Relaxed structures: ScCuO2

The amount of Si in ScCuO2 was varied, by putting it in place of one O atom in cells of 32 and 8 atoms. In each cell the atoms and the lattice relaxed.

ScCuO2 (P63/mmc), relaxed in SCAN (VASP):
{"group": "P6_3/mmc", "cell": {"a": 3.217, "c": 11.36}, "sites": [["Cu", "2c", "1/3", "2/3", 0.25], ["O", "4f", "1/3", "2/3", 0.0895], ["Sc", "2a", 0, 0, 0]]}

Si substituting for O in ScCuO2 (P63/mmc), 6.25% Si, relaxed in r2SCAN (our DFT code):
32
Lattice="6.4842 0.017 0.1145 -3.2272 5.5829 -0.1576 0.2056 -0.2073 11.2975" pbc="T T T"
Sc 6.388 0.159 0.2
O -1.68 4.796 0.841
O 1.496 4.845 0.838
O 3.12 2.053 0.924
Si -0.144 2.323 2.077
Cu 4.119 1.962 2.653
Cu 1.224 4.07 2.656
Cu -1.536 4.502 2.665
Cu 6.002 0.438 3.339
O 1.913 4.582 4.44
O 3.458 1.69 4.526
O -1.449 4.544 4.518
O 0.251 1.57 4.7
Sc -1.403 2.623 5.433
Sc 1.845 2.637 5.446
Sc 0.219 5.464 5.468
Sc -2.985 5.441 5.709
O 0.216 3.604 6.475
O 3.429 3.522 6.593
O 1.889 0.84 6.679
O 5 0.821 6.713
Cu 0.184 3.564 8.307
Cu 3.4 3.585 8.399
Cu 1.772 0.905 8.488
Cu 5.045 0.895 8.527
O 0.127 3.618 10.138
O 3.387 3.731 10.209
O 1.677 0.876 10.305
O 5.067 0.888 10.348
Sc 1.783 2.786 11.176
Sc 4.914 2.782 11.172
Sc 3.362 -0.027 11.292

Si substituting for O in ScCuO2 (P63/mmc), 6.25% Si, relaxed in PBEsol (our DFT code):
32
Lattice="6.4652 0.0216 0.1173 -3.2139 5.5631 -0.1514 0.2119 -0.1935 11.1686" pbc="T T T"
Sc 6.36 0.168 0.254
O -1.662 4.785 0.833
O 1.467 4.823 0.836
O 3.093 2.039 0.925
Si -0.125 2.334 2.102
Cu 4.123 1.954 2.614
Cu 1.252 4.096 2.634
Cu -1.511 4.449 2.642
Cu 6.02 0.41 3.297
O 1.918 4.571 4.404
O 3.445 1.682 4.46
O -1.442 4.556 4.483
O 0.266 1.571 4.604
Sc -1.397 2.621 5.317
Sc 1.848 2.639 5.376
Sc 0.226 5.456 5.421
Sc -2.969 5.43 5.663
O 0.217 3.585 6.39
O 3.43 3.512 6.515
O 4.994 0.848 6.632
O 1.884 0.86 6.602
Cu 0.174 3.5 8.21
Cu 3.413 3.569 8.314
Cu 1.724 0.951 8.396
Cu 5.075 0.959 8.436
O 0.125 3.608 10.027
O 3.384 3.746 10.114
O 1.649 0.887 10.201
O 5.07 0.905 10.25
Sc 1.785 2.792 11.037
Sc 3.347 -0.009 11.146
Sc 4.899 2.791 11.078

Si substituting for O in ScCuO2 (P63/mmc), 6.25% Si, relaxed in HSE06 (our DFT code):
32
Lattice="6.4784 0.0197 0.1219 -3.2221 5.5814 -0.1595 0.216 -0.2014 11.4282" pbc="T T T"
Sc 6.38 0.142 0.119
O 1.534 4.848 0.824
O 3.146 2.065 0.912
O -1.691 4.764 0.855
Si -0.182 2.31 2.051
Cu 4.012 1.966 2.71
Cu 1.202 3.994 2.716
Cu -1.518 4.537 2.698
Cu 5.857 0.497 3.435
O 1.916 4.584 4.517
O 3.475 1.716 4.643
O -1.41 4.535 4.564
O 0.276 1.601 4.785
Sc -1.375 2.635 5.543
Sc 0.241 5.471 5.544
Sc 1.86 2.646 5.563
Sc -2.958 5.451 5.721
O 0.231 3.625 6.573
O 3.45 3.558 6.674
O 1.894 0.828 6.764
O 5.025 0.818 6.791
Cu 0.2 3.627 8.415
Cu 3.413 3.623 8.484
Cu 1.814 0.862 8.592
Cu 5.033 0.855 8.613
O 0.15 3.636 10.263
O 3.395 3.719 10.307
O 1.72 0.875 10.429
O 5.057 0.885 10.446
Sc 4.928 2.779 11.23
Sc 1.79 2.791 11.321
Sc 3.381 -0.032 11.463

Si substituting for O in ScCuO2 (P63/mmc), 25% Si, relaxed in r2SCAN (our DFT code):
8
Lattice="3.2104 0 0 -1.6052 2.7803 0 0 0 12.8064" pbc="T T T"
Si 0 1.854 1.482
Cu 0 1.854 3.673
O 0 1.854 5.554
Sc 0 0 6.532
O 1.605 0.927 7.596
Cu 1.605 0.927 9.402
O 1.605 0.927 11.24
Sc 0 0 12.15

Si substituting for O in ScCuO2 (P63/mmc), 25% Si, relaxed in PBEsol (our DFT code):
8
Lattice="3.1857 0 0 -1.5929 2.7589 0 0 0 12.7543" pbc="T T T"
Si 0 1.839 1.473
Cu 0 1.839 3.661
O 0 1.839 5.531
Sc 0 0 6.506
O 1.593 0.92 7.568
Cu 1.593 0.92 9.366
O 1.593 0.92 11.194
Sc 0 0 12.095

Si substituting for O in ScCuO2 (P63/mmc), 25% Si, relaxed in LDA (Quantum ESPRESSO):
8
Lattice="3.149 0 0 -1.5745 2.7271 0 0 0 12.6449" pbc="T T T"
Si 0 1.818 1.463
Cu 0 1.818 3.629
O 0 1.818 5.478
Sc 0 0 6.449
O 1.574 0.909 7.506
Cu 1.574 0.909 9.288
O 1.574 0.909 11.096
Sc 0 0 11.994

Si substituting for O in ScCuO2 (P63/mmc), 25% Si, relaxed in vdW-DF2 (VASP):
8
Lattice="3.3084 0 0 -1.6542 2.8651 0 0 0 13.0743" pbc="T T T"
Si 0 1.91 1.49
Cu 0 1.91 3.731
O 0 1.91 5.68
Sc 0 0 6.663
O 1.654 0.955 7.744
Cu 1.654 0.955 9.605
O 1.654 0.955 11.511
Sc 0 0 12.412

Si substituting for O in ScCuO2 (P63/mmc), 25% Si, relaxed in SCAN (VASP):
8
Lattice="3.2072 0 0 -1.6036 2.7776 0 0 0 12.7991" pbc="T T T"
Si 0 1.852 1.488
Cu 0 1.852 3.667
O 0 1.852 5.543
Sc 0 0 6.522
O 1.604 0.926 7.587
Cu 1.604 0.926 9.396
O 1.604 0.926 11.237
Sc 0 0 12.155

Si substituting for O in ScCuO2 (P63/mmc), 25% Si, relaxed in HSE06 (VASP):
8
Lattice="3.2156 0 0 -1.6078 2.7848 0 0 0 12.8865" pbc="T T T"
Si 0 1.857 1.481
Cu 0 1.857 3.696
O 0 1.857 5.596
Sc 0 0 6.574
O 1.608 0.928 7.639
Cu 1.608 0.928 9.458
O 1.608 0.928 11.315
Sc 0 0 12.23
